Relaxed structures: Pt2S2SeTe

A uniaxial stress strained Pt2S2SeTe along [100]. Positive strain is tensile. Indices refer to the conventional cell of the ordered crystal (Cm). The atoms and the rest of the lattice relaxed, so that the only stress is the imposed one.

Pt2S2SeTe (Cm), relaxed in LDA (Quantum ESPRESSO):
{"group": "Cm", "cell": {"a": 11.453, "b": 3.723, "c": 6.451, "beta": 123.59}, "sites": [["Pt", "2a", 0.4954, 0.5, 0.0083], ["Pt", "2a", 0.4988, 0, 0.4869], ["S", "2a", 0.1179, 0, 0.4475], ["S", "2a", 0.3686, 0, 0.0359], ["Se", "2a", 0.3718, 0.5, 0.5432], ["Te", "2a", 0.1474, 0.5, 0.9781]]}

Pt2S2SeTe (Cm), relaxed in optB88-vdW (VASP):
{"group": "Cm", "cell": {"a": 12.093, "b": 3.779, "c": 6.525, "beta": 121.7}, "sites": [["Pt", "2a", 0.4972, 0.5, 0.0084], ["Pt", "2a", 0.499, 0, 0.4885], ["S", "2a", 0.1135, 0, 0.4428], ["S", "2a", 0.3738, 0, 0.0418], ["Se", "2a", 0.3762, 0.5, 0.5481], ["Te", "2a", 0.1403, 0.5, 0.9705]]}

Pt2S2SeTe (Cm), -1% uniaxial strain along [100], relaxed in LDA (Quantum ESPRESSO):
{"group": "Cm", "cell": {"a": 11.327, "b": 3.738, "c": 6.441, "beta": 123.4}, "sites": [["Pt", "2a", 0.0011, 0.5, 0.513], ["Pt", "2a", 0.0048, 0, 0.9919], ["S", "2a", 0.1318, 0.5, 0.9635], ["S", "2a", 0.3812, 0.5, 0.5527], ["Se", "2a", 0.129, 0, 0.4566], ["Te", "2a", 0.3521, 0, 0.0224]]}

Pt2S2SeTe (Cm), -2% uniaxial strain along [100], relaxed in LDA (Quantum ESPRESSO):
{"group": "Cm", "cell": {"a": 11.213, "b": 3.751, "c": 6.432, "beta": 123.24}, "sites": [["Pt", "2a", 0.001, 0.5, 0.5129], ["Pt", "2a", 0.0049, 0, 0.992], ["S", "2a", 0.1322, 0.5, 0.963], ["S", "2a", 0.3804, 0.5, 0.5528], ["Se", "2a", 0.1298, 0, 0.4565], ["Te", "2a", 0.3517, 0, 0.0228]]}

Pt2S2SeTe (Cm), -3% uniaxial strain along [100], relaxed in LDA (Quantum ESPRESSO):
{"group": "Cm", "cell": {"a": 11.099, "b": 3.766, "c": 6.422, "beta": 123.05}, "sites": [["Pt", "2a", 0.0009, 0.5, 0.5128], ["Pt", "2a", 0.0051, 0, 0.9922], ["S", "2a", 0.1324, 0.5, 0.9625], ["S", "2a", 0.3797, 0.5, 0.5529], ["Se", "2a", 0.1305, 0, 0.4564], ["Te", "2a", 0.3514, 0, 0.0233]]}

Pt2S2SeTe (Cm), -3% uniaxial strain along [100], relaxed in optB88-vdW (VASP):
{"group": "Cm", "cell": {"a": 11.715, "b": 3.815, "c": 6.511, "beta": 121.37}, "sites": [["Pt", "2a", 0.0007, 0.5, 0.5111], ["Pt", "2a", 0.0032, 0, 0.992], ["S", "2a", 0.1284, 0.5, 0.9572], ["S", "2a", 0.3838, 0.5, 0.5578], ["Se", "2a", 0.1263, 0, 0.4515], ["Te", "2a", 0.3576, 0, 0.0304]]}

Pt2S2SeTe (Cm), -3% uniaxial strain along [100], other dimensions held, relaxed in LDA (Quantum ESPRESSO):
{"group": "Cm", "cell": {"a": 11.106, "b": 3.724, "c": 6.392, "beta": 122.77}, "sites": [["Pt", "2a", 0.0009, 0.5, 0.5128], ["Pt", "2a", 0.0051, 0, 0.9921], ["S", "2a", 0.1333, 0.5, 0.9629], ["S", "2a", 0.3787, 0.5, 0.5524], ["Se", "2a", 0.1316, 0, 0.4568], ["Te", "2a", 0.3504, 0, 0.023]]}
